Crystal record: WMo2SiN2 (P4mm)

WMo2SiN2 was built from CrMo2SiN2 (P4mm; itself made from NbCrN by substitution) by replacing Cr by W.

How was it computed?
r2SCAN: meta-GGA DFT (VASP), gave the structure
HSE06: hybrid DFT (VASP), at the r2SCAN geometry
PBEsol: plane-wave DFT (VASP), relaxed for itself
RPA@r2SCAN: random-phase approximation (VASP), at the r2SCAN geometry

Computing times, on virtual CPUs of a shared Intel Xeon server
Method | k-points | One run
r2SCAN (VASP) | 13×13×5 | not given
r2SCAN (GPAW) | 13×13×5 | 1.8 min on 8 CPUs
PBEsol (VASP) | 13×13×5 | not given
LAK (VASP) | 13×13×5 | not given
HSE06 (VASP) | 10×10×4 | not given
sX-LDA (VASP) | 10×10×4 | not given
RPA@r2SCAN (VASP) | n/a | not given
One run is the wall time to compute the 6-atom cell from scratch, at fixed geometry with those k-points, plus any analysis of its bands, orbitals and charges, which differs between methods. HSE06 (VASP) takes its exact exchange from every second k-point along each axis. sX-LDA (VASP) takes its exact exchange from every second k-point along each axis. The RPA's time for a cell covers about twenty starts of its program, on the primitive cell and several k-meshes, which count as one run.

A machine-learned potential finds that this structure, once disturbed, distorts and gains at least 58 meV per atom. The RPA's numerical error is about 5 meV per atom in a crystal with a clear gap and 15 in one without, or at times three times that, so it doesn't resolve smaller differences. HSE06 tends to make a metal's bands too wide and its moments too large, so a GGA is often nearer to measurement. The density of states is a broadened average over interpolated bands, and can be 20% or more from the value at the Fermi level itself.

Where are the atoms?
The crystal is tetragonal (P4mm). Its primitive cell in extended XYZ format, in Å:
6
Lattice="2.8883 0 0 0 2.8883 0 0 0 8.4863" pbc="T T T"
N 0 0 1.211
N 1.444 1.444 7.679
Si 1.444 1.444 4.983
W 0 0 3.346
Mo 1.444 1.444 1.404
Mo 0 0 6.837

What does the calculation predict?
Property | r2SCAN | HSE06 | PBEsol | RPA@r2SCAN
Formation energy (eV/atom) | −0.158 | n/a | −0.263 | −0.053
Volume per atom (Å³) | 11.80 | n/a | 11.62 | n/a
Density of states at E_F (states/eV per atom) | 0.40 | 0.29 | 0.42 | n/a

It has no band gap in r2SCAN, and the states at the Fermi level are mainly Mo d and W d. It has none in HSE06 or sX-LDA either.

What is known of its stability?
At 0 K, the machine-learned potential PET-OMat-S finds it unstable, with imaginary vibration at the zone centre (down to 66i cm⁻¹).